Relaxed structures from a DFT study of C on Hf's site in HfO2 (P21/c)

They can include metastable forms and reference structures, such as a clean host or a free molecule. Learned potentials proposed many of the starting structures, and made any amorphous part.

A periodic cell (CHf23O48, charge -2), relaxed in HSE06:
72
Lattice="5.9776 -5.1817 -5.2301 5.9776 5.1817 -5.2301 3.3847 0 10.4407" pbc="T T T"
O 8.344 0.766 -7.01
Hf 10.159 -0.222 -6.774
Hf 7.257 2.389 -6.313
O 8.981 -1.788 -5.948
O 10.865 1.191 -5.302
O 6.13 3.793 -5.262
O 6.261 -1.295 -5.098
O 11.362 -1.274 -5.081
O 8.038 1.676 -4.462
O 8.066 -3.545 -4.206
Hf 9.739 2.773 -4.172
Hf 4.707 -2.467 -4.103
Hf 9.873 -2.323 -4.141
Hf 6.847 0.209 -3.727
Hf 12.013 0.235 -3.713
O 8.601 -0.893 -3.423
C 7.419 -3.448 -3.099
O 5.3 1.314 -2.765
O 10.429 1.33 -2.725
O 4.931 -3.735 -2.531
O 10.9 -1.329 -2.501
O 5.736 -1.236 -2.503
O 5.613 3.763 -2.42
O 7.78 -4.168 -2.077
O 7.636 0.911 -1.856
O 12.781 0.928 -1.885
O 2.464 0.875 -1.8
Hf 4.165 -0.216 -1.546
Hf 9.312 -0.217 -1.542
Hf 14.495 -0.228 -1.503
Hf 6.321 -2.776 -1.199
Hf 6.418 2.388 -1.147
O 3.041 -1.762 -0.84
O 8.105 -1.701 -0.849
O 8.099 3.554 -0.782
O 4.865 1.26 -0.145
O 9.973 1.257 -0.141
O 5.35 -1.276 0.072
O 10.414 -1.267 0.1
O 7.231 -3.563 0.635
O 7.194 1.695 0.754
O 12.289 1.679 0.78
Hf 8.874 -2.415 1.009
Hf 8.887 2.82 1.06
Hf 6.03 0.201 1.481
Hf 11.086 0.212 1.522
O 7.718 -0.918 1.782
O 12.741 -0.911 1.817
O 7.704 4.26 1.85
O 2.74 -1.014 1.878
O 9.56 -3.873 2.41
O 4.49 1.33 2.453
O 9.499 1.342 2.466
O 9.99 -1.382 2.719
O 5.077 -1.342 2.734
O 10.058 3.85 2.652
O 6.785 0.9 3.365
Hf 3.436 -0.333 3.585
Hf 8.455 -0.238 3.7
Hf 5.617 -2.83 4.141
Hf 10.613 -2.815 4.098
Hf 5.595 2.366 4.135
O 7.277 -1.681 4.454
O 7.171 3.576 4.457
O 9.047 -3.816 4.974
O 4.016 1.234 5.039
O 9.093 1.192 5.098
O 4.489 -1.284 5.295
O 6.338 1.705 5.997
Hf 8.072 2.884 6.311
Hf 5.155 0.201 6.698
O 6.838 -0.898 7.016

A periodic cell (CHf23O48, charge -3, net moment 1 μB), relaxed in HSE06:
72
Lattice="5.9776 -5.1817 -5.2301 5.9776 5.1817 -5.2301 3.3847 0 10.4407" pbc="T T T"
O 8.361 0.779 -7.005
Hf 10.174 -0.219 -6.757
Hf 7.24 -2.84 -6.312
Hf 7.259 2.396 -6.314
O 8.974 -1.78 -5.972
O 10.876 1.185 -5.315
O 6.119 3.801 -5.267
O 6.258 -1.288 -5.09
O 11.328 -1.293 -5.056
O 8.015 1.731 -4.459
O 8.034 -3.579 -4.3
Hf 9.768 2.77 -4.19
Hf 4.715 -2.465 -4.1
Hf 9.741 -2.352 -4.1
Hf 6.846 0.229 -3.727
Hf 11.992 0.223 -3.723
O 8.643 -0.735 -3.48
C 7.648 -3.27 -3.039
O 5.284 1.323 -2.758
O 10.432 1.345 -2.729
O 4.99 -3.742 -2.555
O 10.87 -1.336 -2.472
O 5.744 -1.227 -2.509
O 5.611 3.757 -2.413
O 7.777 -4.228 -2.05
O 12.757 0.916 -1.877
O 2.466 0.862 -1.806
O 7.613 0.925 -1.844
Hf 4.181 -0.222 -1.541
Hf 9.307 -0.193 -1.545
Hf 14.476 -0.224 -1.513
Hf 6.41 -2.79 -1.248
Hf 6.383 2.385 -1.112
O 3.045 -1.768 -0.856
O 8.119 -1.651 -0.805
O 8.084 3.534 -0.779
O 4.853 1.245 -0.132
O 9.97 1.262 -0.141
O 5.356 -1.274 0.069
O 10.429 -1.262 0.124
O 7.238 -3.566 0.653
O 7.195 1.685 0.77
O 12.281 1.692 0.79
Hf 8.877 -2.406 1.03
Hf 8.88 2.82 1.058
Hf 6.014 0.194 1.489
Hf 11.093 0.211 1.53
O 7.717 -0.917 1.804
O 12.759 -0.892 1.811
O 7.693 4.255 1.845
O 2.77 -1.013 1.851
O 9.561 -3.879 2.423
O 4.494 1.309 2.465
O 9.505 1.34 2.467
O 9.995 -1.385 2.732
O 5.084 -1.34 2.74
O 10.049 3.85 2.653
O 6.792 0.904 3.378
Hf 3.391 -0.32 3.579
Hf 8.458 -0.245 3.705
Hf 5.61 -2.818 4.137
Hf 5.583 2.364 4.136
O 7.272 -1.681 4.455
O 7.171 3.571 4.455
O 9.006 -3.815 4.964
O 4.024 1.244 5.06
O 9.091 1.2 5.097
O 4.477 -1.279 5.301
O 6.336 1.71 6.007
Hf 8.063 2.882 6.313
Hf 5.159 0.202 6.702
O 6.84 -0.9 7.012

A periodic cell (CHf23O48, charge -4), relaxed in HSE06:
72
Lattice="5.9776 -5.1817 -5.2301 5.9776 5.1817 -5.2301 3.3847 0 10.4407" pbc="T T T"
O 8.349 0.761 -6.977
Hf 10.168 -0.246 -6.723
Hf 7.237 -2.881 -6.254
Hf 7.241 2.381 -6.299
O 8.958 -1.798 -5.979
O 10.832 1.166 -5.295
O 6.096 3.792 -5.259
O 6.224 -1.3 -5.072
O 11.331 -1.303 -5.056
O 7.967 1.767 -4.424
O 7.891 -3.537 -4.315
Hf 9.755 2.758 -4.174
Hf 4.689 -2.488 -4.082
Hf 9.624 -2.435 -4.05
Hf 6.837 0.215 -3.707
Hf 11.945 0.188 -3.72
O 8.66 -0.659 -3.513
C 7.849 -3.125 -2.928
O 5.254 1.307 -2.736
O 10.407 1.337 -2.71
O 5.007 -3.77 -2.558
O 5.721 -1.243 -2.503
O 10.843 -1.361 -2.441
O 5.601 3.737 -2.406
O 7.801 -4.214 -1.966
O 12.715 0.878 -1.856
O 2.445 0.826 -1.788
O 7.578 0.905 -1.822
Hf 4.172 -0.247 -1.521
Hf 9.275 -0.223 -1.541
Hf 14.444 -0.241 -1.505
Hf 6.429 -2.822 -1.258
Hf 6.342 2.373 -1.08
O 3.03 -1.794 -0.85
O 8.075 3.494 -0.778
O 8.075 -1.615 -0.725
O 4.827 1.216 -0.111
O 9.947 1.229 -0.129
O 5.33 -1.288 0.089
O 10.416 -1.292 0.154
O 7.212 -3.587 0.693
O 7.183 1.656 0.788
O 12.246 1.676 0.819
Hf 8.856 -2.427 1.06
Hf 8.861 2.796 1.07
Hf 6.005 0.163 1.507
Hf 11.074 0.181 1.555
O 2.779 -0.984 1.84
O 12.75 -0.904 1.826
O 7.701 -0.95 1.854
O 7.669 4.231 1.851
O 9.539 -3.91 2.443
O 4.528 1.259 2.489
O 9.492 1.318 2.485
O 10.027 3.826 2.665
O 5.072 -1.372 2.756
O 9.981 -1.41 2.76
O 6.796 0.888 3.407
Hf 3.36 -0.324 3.595
Hf 8.445 -0.275 3.735
Hf 5.561 2.34 4.149
Hf 5.582 -2.844 4.154
O 7.24 -1.701 4.478
O 7.152 3.545 4.47
O 8.93 -3.83 4.959
O 4.015 1.225 5.086
O 9.077 1.186 5.117
O 4.455 -1.299 5.32
O 6.323 1.69 6.031
Hf 8.046 2.866 6.327
Hf 5.14 0.183 6.721
O 6.816 -0.922 7.028

A periodic cell (CHf23O48, charge +1, net moment 1 μB), relaxed in HSE06:
72
Lattice="5.9776 -5.1817 -5.2301 5.9776 5.1817 -5.2301 3.3847 0 10.4407" pbc="T T T"
O 8.4 0.816 -7.004
Hf 10.192 -0.224 -6.801
Hf 7.267 2.345 -6.337
O 8.974 -1.773 -5.943
O 10.781 1.279 -5.262
O 6.011 3.834 -5.229
O 6.23 -1.294 -5.113
O 11.34 -1.23 -5.111
O 7.965 1.833 -4.351
O 8.039 -3.618 -4.274
Hf 9.753 2.729 -4.192
Hf 9.86 -2.302 -4.146
Hf 4.626 2.794 -4.025
Hf 6.851 0.187 -3.717
Hf 11.991 0.224 -3.713
O 8.611 -0.87 -3.436
O 5.286 1.252 -2.729
O 10.41 1.326 -2.719
O 5.139 -3.766 -2.55
O 5.821 -1.316 -2.526
O 10.939 -1.324 -2.502
O 5.637 3.716 -2.429
O 7.727 -4.215 -2.144
O 12.752 0.934 -1.895
O 2.491 0.871 -1.802
O 7.614 0.866 -1.82
Hf 14.476 -0.119 -1.586
Hf 4.191 -0.233 -1.543
Hf 9.312 -0.218 -1.539
Hf 6.336 -2.768 -1.128
Hf 6.422 2.352 -1.122
O 8.133 -1.747 -0.858
O 8.139 3.513 -0.857
O 3 -1.73 -0.774
O 4.855 1.251 -0.112
O 9.959 1.253 -0.12
O 5.346 -1.286 0.081
O 10.444 -1.276 0.094
O 7.24 -3.603 0.597
O 7.167 1.722 0.794
O 12.292 1.652 0.766
Hf 8.865 -2.389 1.018
Hf 8.876 2.797 1.091
Hf 6.003 0.225 1.501
Hf 11.077 0.2 1.523
O 2.543 -0.502 1.708
O 7.654 -0.946 1.798
O 12.738 -0.929 1.843
O 7.716 4.302 1.796
C 2.057 0.665 1.854
O 9.576 -3.858 2.403
O 9.501 1.322 2.478
O 4.441 1.352 2.496
O 9.973 -1.362 2.705
O 4.793 -1.344 2.686
O 10.043 3.84 2.7
O 6.735 0.866 3.386
Hf 8.433 -0.25 3.715
Hf 3.454 -0.253 3.801
Hf 10.624 -2.796 4.07
Hf 5.607 2.376 4.135
Hf 5.573 -2.835 4.153
O 7.219 -1.681 4.449
O 7.367 3.501 4.438
O 9.061 -3.808 4.95
O 4.041 1.239 5.075
O 9.115 1.206 5.108
O 4.49 -1.276 5.336
O 6.323 1.705 6.008
Hf 8.08 -2.488 6.315
Hf 5.191 0.182 6.754
O 6.861 -0.936 7.052

A periodic cell (CHf23O48, charge +4), relaxed in HSE06:
72
Lattice="5.9776 -5.1817 -5.2301 5.9776 5.1817 -5.2301 3.3847 0 10.4407" pbc="T T T"
O 8.578 0.927 -7.039
Hf 10.071 -0.326 -6.675
Hf 7.29 2.484 -6.323
O 8.931 -1.808 -5.901
O 10.909 1.269 -5.424
O 6.152 3.868 -5.307
O 11.289 -1.349 -5.16
O 6.236 -1.222 -5.189
O 8.039 1.8 -4.373
Hf 9.852 2.614 -4.268
Hf 9.798 -2.412 -4.089
O 7.789 -3.734 -3.855
Hf 12.02 0.068 -3.743
Hf 6.875 0.234 -3.735
O 8.578 -0.917 -3.447
C 6.884 -4.393 -3.324
O 7.197 4.706 -3.018
O 5.761 -3.94 -2.889
O 10.456 1.232 -2.806
O 5.336 1.446 -2.707
O 10.927 -1.388 -2.58
O 5.751 -1.328 -2.583
O 6.084 3.947 -2.549
O 12.811 0.991 -2.043
O 7.616 0.777 -1.82
O 2.487 0.912 -1.79
Hf 4.17 -0.159 -1.562
Hf 9.371 -0.204 -1.58
Hf 14.5 -0.193 -1.575
Hf 6.435 -2.567 -1.131
Hf 6.515 2.276 -1.054
O 8.224 -1.776 -0.864
O 8.214 3.389 -0.891
O 7.487 -4.388 -0.724
O 3.038 -1.613 -0.678
O 10.054 1.27 -0.182
O 4.844 1.207 -0.058
O 5.441 -1.304 0.077
O 10.503 -1.22 0.079
O 7.402 -3.701 0.551
O 12.391 1.657 0.667
O 7.232 1.628 0.763
Hf 9.027 -2.309 1.046
Hf 8.954 2.759 1.048
Hf 5.988 0.193 1.523
Hf 11.218 0.242 1.489
O 7.645 -1.019 1.797
O 7.729 4.215 1.775
O 12.929 -0.929 1.922
O 9.592 -3.817 2.391
O 9.626 1.316 2.442
O 4.335 1.26 2.535
O 4.612 -1.361 2.582
O 10.078 3.862 2.619
O 10.061 -1.301 2.654
O 6.77 0.909 3.316
Hf 8.485 -0.173 3.633
Hf 3.415 -0.207 3.88
Hf 5.602 -2.837 4.043
Hf 10.569 -2.786 4
Hf 5.629 2.376 4.129
O 7.211 -1.593 4.406
O 7.178 3.623 4.43
O 9.049 -3.767 4.901
O 4.076 1.276 5.12
O 9.152 1.253 5.062
O 4.526 -1.228 5.271
O 6.405 1.7 5.952
Hf 8.045 -2.324 6.131
Hf 8.098 2.842 6.164
Hf 5.204 0.23 6.728
O 6.852 -0.902 7.05

A periodic cell (CHf23O48, charge +1, net moment 1 μB), relaxed in HSE06:
72
Lattice="5.9776 -5.1817 -5.2301 5.9776 5.1817 -5.2301 3.3847 0 10.4407" pbc="T T T"
O 8.482 0.848 -7.031
Hf 10.09 -0.258 -6.686
Hf 7.28 2.437 -6.327
O 8.963 -1.83 -5.892
O 10.835 1.253 -5.358
O 6.106 3.794 -5.332
O 6.293 -1.267 -5.139
O 11.347 -1.258 -5.133
O 8.039 1.727 -4.433
Hf 9.742 2.818 -4.162
Hf 9.931 -2.307 -4.115
Hf 6.871 0.227 -3.724
Hf 12.031 0.271 -3.712
O 8.568 -0.959 -3.427
C 6.599 -4.891 -2.757
O 5.479 -3.959 -2.694
O 10.406 1.344 -2.744
O 5.361 1.509 -2.73
O 5.77 -1.338 -2.528
O 10.931 -1.293 -2.548
O 5.993 4.183 -2.486
O 12.755 0.927 -1.877
O 7.618 0.84 -1.822
O 2.477 0.893 -1.789
O 7.409 -4.503 -1.681
Hf 4.179 -0.19 -1.551
Hf 9.352 -0.197 -1.555
Hf 14.491 -0.196 -1.556
Hf 6.511 2.388 -1.101
Hf 6.399 -2.713 -1.04
O 8.182 -1.767 -0.881
O 3.072 -1.732 -0.844
O 8.226 3.422 -0.848
O 4.86 1.276 -0.117
O 10.027 1.269 -0.13
O 5.365 -1.242 0.083
O 10.458 -1.226 0.078
O 7.174 -3.397 0.786
O 7.188 1.743 0.754
O 12.371 1.695 0.786
Hf 8.908 -2.355 1.024
Hf 8.934 2.825 1.061
O 1.25 0.438 1.335
Hf 6.009 0.227 1.496
Hf 11.156 0.233 1.498
O 7.737 -0.833 1.75
O 2.788 -0.813 1.818
O 7.738 4.321 1.773
O 12.847 -0.94 1.906
O 9.584 -3.832 2.379
O 4.409 1.371 2.475
O 9.585 1.353 2.467
O 10.083 3.875 2.629
O 5.011 -1.319 2.726
O 10.021 -1.317 2.665
O 6.769 0.937 3.347
Hf 3.41 -0.243 3.667
Hf 8.456 -0.172 3.658
Hf 10.578 -2.775 3.973
Hf 5.608 -2.798 4.12
Hf 5.574 2.399 4.125
O 7.291 -1.643 4.432
O 7.16 3.608 4.428
O 9.058 -3.746 4.89
O 9.107 1.211 5.095
O 3.999 1.268 5.052
O 4.521 -1.245 5.293
O 6.345 1.727 5.959
Hf 8.108 -2.384 6.223
Hf 8.056 2.868 6.193
Hf 5.18 0.213 6.69
O 6.91 -0.831 6.995

A periodic cell (CHf23O48, charge +4), relaxed in DD-RSH-CAM:
72
Lattice="5.9776 -5.1817 -5.2301 5.9776 5.1817 -5.2301 3.3847 0 10.4407" pbc="T T T"
O 8.577 0.924 -7.055
Hf 10.06 -0.326 -6.67
Hf 7.295 2.482 -6.327
O 8.921 -1.806 -5.886
O 10.918 1.269 -5.424
O 6.136 3.847 -5.321
O 11.276 -1.349 -5.16
O 6.219 -1.225 -5.186
O 8.059 1.771 -4.402
Hf 9.864 2.602 -4.271
Hf 9.799 -2.41 -4.086
O 7.776 -3.748 -3.851
Hf 12.025 0.059 -3.741
Hf 6.88 0.232 -3.738
O 8.573 -0.932 -3.427
C 6.877 -4.393 -3.318
O 7.171 4.717 -3.01
O 5.777 -3.928 -2.887
O 10.467 1.224 -2.806
O 5.352 1.446 -2.712
O 10.918 -1.387 -2.579
O 5.745 -1.321 -2.577
O 6.084 3.97 -2.541
O 12.811 0.992 -2.054
O 7.631 0.801 -1.84
O 2.492 0.919 -1.806
Hf 4.168 -0.16 -1.561
Hf 9.369 -0.202 -1.577
Hf 14.495 -0.191 -1.573
Hf 6.436 -2.559 -1.129
Hf 6.521 2.281 -1.057
O 8.206 3.406 -0.871
O 8.21 -1.748 -0.836
O 7.506 -4.358 -0.735
O 3.042 -1.614 -0.673
O 10.064 1.273 -0.185
O 4.857 1.211 -0.061
O 5.436 -1.309 0.082
O 10.491 -1.228 0.085
O 7.41 -3.713 0.535
O 7.239 1.62 0.744
O 12.391 1.646 0.655
Hf 9.022 -2.313 1.051
Hf 8.954 2.756 1.05
Hf 5.996 0.192 1.518
Hf 11.219 0.232 1.488
O 7.647 -1.018 1.812
O 7.725 4.202 1.793
O 12.925 -0.947 1.936
O 9.606 -3.821 2.385
O 9.635 1.314 2.438
O 4.349 1.26 2.53
O 4.6 -1.359 2.583
O 10.068 3.866 2.62
O 10.045 -1.303 2.659
O 6.777 0.924 3.3
Hf 8.48 -0.167 3.638
Hf 3.421 -0.202 3.889
Hf 5.606 -2.837 4.043
Hf 10.564 -2.785 3.995
Hf 5.633 2.382 4.127
O 7.206 -1.586 4.419
O 7.171 3.633 4.447
O 9.047 -3.759 4.889
O 4.089 1.281 5.115
O 9.16 1.257 5.06
O 4.513 -1.231 5.272
O 6.41 1.685 5.934
Hf 8.041 -2.329 6.13
Hf 8.089 2.834 6.164
Hf 5.203 0.223 6.721
O 6.848 -0.906 7.06

A periodic cell (CHf23O48, charge +3, net moment 1 μB), relaxed in DD-RSH-CAM:
72
Lattice="5.9776 -5.1817 -5.2301 5.9776 5.1817 -5.2301 3.3847 0 10.4407" pbc="T T T"
O 8.461 0.782 -7.061
Hf 10.271 -0.226 -6.87
Hf 7.349 -2.707 -6.376
Hf 7.38 2.232 -6.392
O 9.004 -1.755 -5.974
O 10.792 1.29 -5.285
O 11.342 -1.229 -5.165
O 6.198 -1.38 -5.099
O 6.117 5.138 -4.93
O 7.967 1.817 -4.397
O 8.069 -3.594 -4.267
Hf 9.753 2.733 -4.186
Hf 9.896 -2.311 -4.139
Hf 11.938 0.239 -3.774
Hf 6.869 0.17 -3.703
O 8.605 -0.9 -3.439
O 5.267 1.209 -2.734
O 10.402 1.319 -2.748
O 5.158 -3.748 -2.577
O 5.769 -1.29 -2.504
O 10.941 -1.324 -2.521
O 5.649 3.667 -2.518
O 7.76 -4.189 -2.163
O 7.62 0.866 -1.872
O 12.727 0.935 -1.949
O 2.469 0.892 -1.783
Hf 14.318 -0.256 -1.748
Hf 9.309 -0.232 -1.558
Hf 4.177 -0.203 -1.49
Hf 6.433 2.345 -1.15
Hf 6.34 -2.749 -1.125
O 8.149 3.478 -0.871
O 2.994 -1.731 -0.766
O 8.114 -1.718 -0.825
O 9.982 1.232 -0.15
O 4.863 1.266 -0.103
O 5.33 -1.282 0.103
O 10.441 -1.31 0.077
O 7.245 -3.631 0.57
O 7.188 1.656 0.749
O 12.299 1.638 0.756
Hf 8.849 -2.42 1.019
Hf 8.878 2.704 1.055
Hf 6.01 0.205 1.516
Hf 11.095 0.154 1.475
O 2.6 -0.447 1.711
O 7.665 4.224 1.748
O 7.656 -0.984 1.848
O 12.756 -0.964 1.826
C 2.1 0.699 1.861
O 9.548 1.26 2.448
O 9.52 -3.884 2.474
O 4.482 1.359 2.511
O 10.009 -1.375 2.703
O 4.792 -1.347 2.72
O 9.98 3.787 2.809
O 6.761 0.865 3.394
Hf 8.428 -0.263 3.692
Hf 3.446 -0.263 3.823
Hf 5.574 -2.832 4.141
Hf 5.602 2.371 4.133
O 7.261 -1.73 4.485
O 7.441 3.426 4.502
O 9.045 -4.085 5.073
O 4.042 1.226 5.101
O 9.157 1.259 5.096
O 4.469 -1.299 5.381
O 6.277 1.663 6.041
Hf 7.962 -2.369 6.42
Hf 7.929 2.683 6.404
Hf 5.104 0.175 6.802
O 6.782 -0.933 7.115

A periodic cell (CHf23O48, charge +2), relaxed in DD-RSH-CAM:
72
Lattice="5.9776 -5.1817 -5.2301 5.9776 5.1817 -5.2301 3.3847 0 10.4407" pbc="T T T"
O 8.438 0.791 -7.044
Hf 10.241 -0.241 -6.835
Hf 7.303 -2.785 -6.361
Hf 7.372 2.264 -6.387
O 8.977 -1.78 -5.952
O 10.797 1.279 -5.267
O 6.191 -1.335 -5.106
O 11.335 -1.238 -5.138
O 6.047 5.048 -5.052
O 7.975 1.832 -4.388
O 8.076 -3.618 -4.274
Hf 9.765 2.73 -4.184
Hf 9.873 -2.313 -4.14
Hf 6.856 0.188 -3.715
Hf 11.969 0.222 -3.745
O 8.598 -0.89 -3.438
O 5.271 1.23 -2.753
O 10.409 1.317 -2.737
O 5.126 -3.746 -2.535
O 5.788 -1.302 -2.511
O 10.931 -1.328 -2.513
O 5.625 3.667 -2.472
O 7.735 -4.217 -2.172
O 7.615 0.865 -1.861
O 12.737 0.936 -1.928
O 2.495 0.885 -1.808
Hf 14.381 -0.199 -1.656
Hf 9.306 -0.231 -1.557
Hf 4.195 -0.214 -1.521
Hf 6.339 -2.762 -1.122
Hf 6.426 2.342 -1.141
O 8.141 3.493 -0.858
O 3.03 -1.747 -0.782
O 8.12 -1.736 -0.837
O 9.969 1.23 -0.143
O 4.867 1.253 -0.113
O 5.349 -1.29 0.101
O 10.439 -1.305 0.083
O 7.255 -3.633 0.575
O 12.284 1.637 0.768
O 7.184 1.67 0.762
Hf 8.859 -2.413 1.02
Hf 8.87 2.745 1.08
Hf 6.01 0.211 1.514
Hf 11.073 0.158 1.486
O 2.598 -0.473 1.709
O 7.66 -0.974 1.833
O 12.729 -0.964 1.847
C 2.078 0.668 1.847
O 7.674 4.236 1.776
O 9.549 -3.879 2.448
O 9.536 1.266 2.45
O 4.472 1.351 2.503
O 4.795 -1.353 2.716
O 9.995 -1.39 2.716
O 9.998 3.786 2.779
O 6.753 0.848 3.395
Hf 8.435 -0.266 3.702
Hf 3.447 -0.261 3.811
Hf 5.621 2.372 4.132
Hf 5.568 -2.84 4.15
O 7.251 -1.732 4.469
O 7.401 3.427 4.47
O 9.074 -3.95 5.053
O 4.053 1.223 5.092
O 9.159 1.292 5.084
O 4.472 -1.291 5.368
O 6.311 1.679 6.035
Hf 8.002 -2.429 6.39
Hf 7.952 2.764 6.382
Hf 5.145 0.178 6.783
O 6.807 -0.949 7.09

A periodic cell (CHf23O48, charge +1, net moment 1 μB), relaxed in DD-RSH-CAM:
72
Lattice="5.9776 -5.1817 -5.2301 5.9776 5.1817 -5.2301 3.3847 0 10.4407" pbc="T T T"
O 8.489 0.858 -7.052
Hf 10.086 -0.256 -6.677
Hf 7.282 2.438 -6.329
O 8.955 -1.823 -5.879
O 10.852 1.247 -5.364
O 6.285 -1.258 -5.142
O 11.339 -1.259 -5.125
O 8.051 1.706 -4.461
Hf 9.733 2.821 -4.151
Hf 9.935 -2.302 -4.113
Hf 6.88 0.231 -3.727
Hf 12.036 0.273 -3.711
O 8.57 -0.959 -3.414
C 6.572 -4.894 -2.709
O 5.489 -3.97 -2.688
O 10.421 1.343 -2.741
O 5.378 1.514 -2.74
O 5.757 -1.337 -2.53
O 10.921 -1.292 -2.545
O 5.985 4.206 -2.453
O 12.766 0.942 -1.892
O 2.486 0.907 -1.809
O 7.631 0.857 -1.839
O 7.389 -4.502 -1.68
Hf 4.172 -0.188 -1.555
Hf 9.352 -0.189 -1.555
Hf 14.487 -0.193 -1.556
Hf 6.52 2.39 -1.102
Hf 6.39 -2.703 -1.029
O 8.169 -1.746 -0.865
O 3.064 -1.717 -0.83
O 8.219 3.435 -0.821
O 4.877 1.279 -0.123
O 10.046 1.27 -0.132
O 5.351 -1.243 0.089
O 10.449 -1.232 0.074
O 7.197 1.725 0.738
O 7.18 -3.405 0.775
O 12.387 1.681 0.766
Hf 8.906 -2.355 1.02
Hf 8.932 2.822 1.061
O 1.208 0.423 1.367
Hf 6.019 0.22 1.497
Hf 11.165 0.231 1.488
O 7.735 -0.843 1.762
O 7.733 4.308 1.793
O 12.849 -0.956 1.919
O 2.763 -0.875 1.864
O 9.596 -3.829 2.367
O 9.601 1.35 2.46
O 4.421 1.364 2.465
O 10.072 3.882 2.628
O 5.022 -1.311 2.736
O 10.017 -1.307 2.661
O 6.779 0.952 3.33
Hf 3.402 -0.255 3.658
Hf 8.454 -0.165 3.651
Hf 10.58 -2.765 3.954
Hf 5.614 -2.792 4.118
Hf 5.575 2.397 4.12
O 7.293 -1.633 4.444
O 7.147 3.622 4.439
O 9.083 -3.74 4.884
O 4.01 1.275 5.044
O 9.116 1.21 5.085
O 9.475 3.779 5.094
O 4.512 -1.253 5.299
O 6.349 1.712 5.938
Hf 8.109 -2.38 6.208
Hf 8.045 2.856 6.18
Hf 5.177 0.209 6.683
O 6.9 -0.841 7.003

A periodic cell (CHf23O48), relaxed in DD-RSH-CAM:
72
Lattice="5.9776 -5.1817 -5.2301 5.9776 5.1817 -5.2301 3.3847 0 10.4407" pbc="T T T"
O 8.395 0.823 -7.013
Hf 10.168 -0.223 -6.799
Hf 7.256 2.411 -6.301
O 8.956 -1.776 -5.926
O 10.806 1.279 -5.253
O 6.114 3.796 -5.263
O 6.219 -1.301 -5.103
O 11.332 -1.236 -5.094
O 8.01 1.796 -4.363
O 8.056 -3.642 -4.276
Hf 9.774 2.718 -4.198
Hf 9.851 -2.299 -4.141
Hf 6.849 0.195 -3.72
Hf 12.018 0.21 -3.685
O 8.586 -0.893 -3.411
O 5.307 1.273 -2.75
O 10.43 1.315 -2.718
O 5.129 -3.747 -2.533
O 5.815 -1.307 -2.519
O 10.898 -1.321 -2.5
O 5.605 3.717 -2.416
O 7.741 -4.208 -2.16
O 12.784 0.947 -1.902
O 2.497 0.876 -1.805
O 7.622 0.882 -1.832
Hf 4.199 -0.216 -1.557
Hf 9.3 -0.221 -1.533
Hf 14.491 -0.226 -1.506
Hf 6.333 -2.766 -1.119
Hf 6.412 2.365 -1.137
O 3.046 -1.735 -0.774
O 8.115 -1.741 -0.838
O 8.133 3.534 -0.846
O 4.87 1.257 -0.121
O 9.975 1.256 -0.128
O 5.361 -1.283 0.085
O 10.395 -1.275 0.119
O 7.249 -3.627 0.586
O 7.185 1.706 0.765
O 12.296 1.653 0.76
Hf 8.856 -2.403 1.039
Hf 8.888 2.796 1.081
Hf 6.013 0.237 1.502
Hf 11.083 0.206 1.54
O 2.565 -0.492 1.725
O 7.644 -0.957 1.814
O 12.744 -0.913 1.845
O 7.707 4.25 1.845
C 2.069 0.659 1.857
O 9.587 -3.862 2.418
O 4.446 1.342 2.482
O 9.499 1.331 2.474
O 4.796 -1.353 2.69
O 9.961 -1.362 2.722
O 10.053 3.843 2.669
O 6.745 0.891 3.367
Hf 8.431 -0.239 3.716
Hf 3.466 -0.251 3.801
Hf 5.596 -2.848 4.146
Hf 10.604 -2.814 4.074
Hf 5.604 2.396 4.157
O 7.214 -1.663 4.461
O 7.17 3.587 4.473
O 9.037 -3.802 4.948
O 4.031 1.236 5.086
O 9.13 1.193 5.099
O 4.491 -1.269 5.327
O 6.352 1.692 5.989
Hf 8.075 -2.483 6.315
Hf 8.069 2.864 6.313
Hf 5.199 0.205 6.751
O 6.86 -0.931 7.061

A periodic cell (CHf23O48, charge -1, net moment 1 μB), relaxed in DD-RSH-CAM:
72
Lattice="5.9776 -5.1817 -5.2301 5.9776 5.1817 -5.2301 3.3847 0 10.4407" pbc="T T T"
O 8.4 0.813 -7.016
Hf 10.177 -0.223 -6.789
Hf 7.257 -2.857 -6.324
Hf 7.262 2.403 -6.316
O 8.969 -1.765 -5.943
O 10.82 1.278 -5.265
O 6.11 3.783 -5.284
O 6.227 -1.311 -5.101
O 11.33 -1.246 -5.095
O 8.135 -3.632 -4.351
O 8.017 1.79 -4.382
Hf 9.751 2.789 -4.191
Hf 9.819 -2.338 -4.138
Hf 6.859 0.192 -3.729
Hf 11.993 0.217 -3.699
O 8.59 -0.889 -3.415
O 5.316 1.267 -2.766
O 10.418 1.341 -2.731
O 5.114 -3.753 -2.547
O 5.83 -1.323 -2.52
O 10.889 -1.311 -2.496
O 5.603 3.711 -2.419
O 7.762 -4.187 -2.169
O 12.77 0.947 -1.91
O 2.521 0.865 -1.834
O 7.625 0.886 -1.845
Hf 4.224 -0.229 -1.562
Hf 9.303 -0.22 -1.534
Hf 14.482 -0.225 -1.525
Hf 6.372 -2.818 -1.15
Hf 6.42 2.368 -1.137
O 8.138 3.531 -0.856
O 3.045 -1.734 -0.796
O 8.124 -1.726 -0.825
O 4.896 1.25 -0.139
O 9.98 1.257 -0.139
O 5.365 -1.283 0.081
O 10.408 -1.273 0.121
O 7.261 -3.628 0.595
O 7.205 1.699 0.755
O 12.29 1.661 0.757
Hf 8.878 -2.409 1.04
Hf 8.895 2.81 1.062
Hf 6.029 0.228 1.493
Hf 11.093 0.202 1.536
O 2.678 -0.526 1.731
C 1.841 0.552 1.742
O 7.668 -0.959 1.812
O 12.759 -0.909 1.834
O 7.699 4.25 1.836
O 9.601 -3.881 2.413
O 9.515 1.333 2.463
O 4.508 1.358 2.478
O 9.981 -1.38 2.729
O 4.847 -1.336 2.699
O 10.055 3.842 2.654
O 6.782 0.894 3.36
Hf 8.455 -0.255 3.709
Hf 3.429 -0.21 3.725
Hf 5.585 -2.827 4.133
Hf 5.614 2.389 4.136
O 7.226 -1.667 4.453
O 7.171 3.591 4.467
O 9.028 -3.815 4.941
O 9.139 1.184 5.089
O 4.038 1.251 5.065
O 4.485 -1.261 5.31
O 6.361 1.688 5.975
Hf 8.08 -2.493 6.311
Hf 8.074 2.865 6.306
Hf 5.204 0.195 6.727
O 6.873 -0.935 7.047
